Relaxed structures: HfZrN2

In HfZrN2, every Zr atom was replaced by Ti, V, Ru or Ta. Each began in the structure of HfZrN2, and the atoms and the lattice relaxed within its symmetry.

HfVN2 (P-6m2), relaxed in PBE (Quantum ESPRESSO):
{"group": "P-6m2", "cell": {"a": 2.968, "c": 5.355}, "sites": [["Hf", "1d", "1/3", "2/3", 0.5], ["N", "2i", "2/3", "1/3", 0.2319], ["V", "1a", 0, 0, 0]]}

HfRuN2 (P-6m2), held on the lattice of HfZrN2, relaxed in PBE (Quantum ESPRESSO):
{"group": "P-6m2", "cell": {"a": 3.174, "c": 5.471}, "sites": [["Hf", "1d", "1/3", "2/3", 0.5], ["N", "2i", "2/3", "1/3", 0.2541], ["Ru", "1a", 0, 0, 0]]}
